Tetragonal Mg2Pd3Zn from first principles

The starting structure is a calculated one from the Alexandria database (agm003438138).

Method
Structure relaxed by r2SCAN in the program VASP. Relaxed separately: PBEsol (VASP) and the machine-learned potential PET-OMat-S.

Computing times, on virtual CPUs of a shared Intel Xeon server
Method | k-points | One run
r2SCAN (VASP) | 14×14×4 | not given
r2SCAN (GPAW) | 14×14×4 | 4.8 min on 8 CPUs
PBEsol (VASP) | 14×14×4 | not given
v2-sregTM (VASP) | 14×14×4 | not given
PET-OMat-S | n/a | under 1 s on 1 CPU
One run is the wall time to compute the 6-atom cell from scratch, at fixed geometry with those k-points, plus any analysis of its bands, orbitals and charges, which differs between methods.

The density of states is a broadened average over interpolated bands, and can be 20% or more from the value at the Fermi level itself.

Structure
The crystal is tetragonal (P4/mmm). Its primitive cell in extended XYZ format, in Å:
6
Lattice="2.9909 0 0 0 2.9909 0 0 0 10.1174" pbc="T T T"
Mg 0 0 1.731
Mg 0 0 8.387
Zn 0 0 5.059
Pd 1.495 1.495 0
Pd 1.495 1.495 3.491
Pd 1.495 1.495 6.627

Stability
At 0 K, PBEsol finds no imaginary vibration at the zone centre.

Properties
Property | r2SCAN | PBEsol | PET-OMat-S
Formation energy (eV/atom) | −0.684 | −0.658 | −0.675
Volume per atom (Å³) | 15.08 | 14.90 | 15.58
Bulk modulus (GPa) | n/a | 122 | 106
Density of states at E_F (states/eV per atom) | 0.27 | 0.26 | n/a
Shear modulus (GPa) | n/a | 53 | 41
Debye temperature from elasticity (K) | n/a | 347 | 309
Highest phonon at Γ (cm⁻¹) | n/a | 297 | 278

It has no band gap in r2SCAN.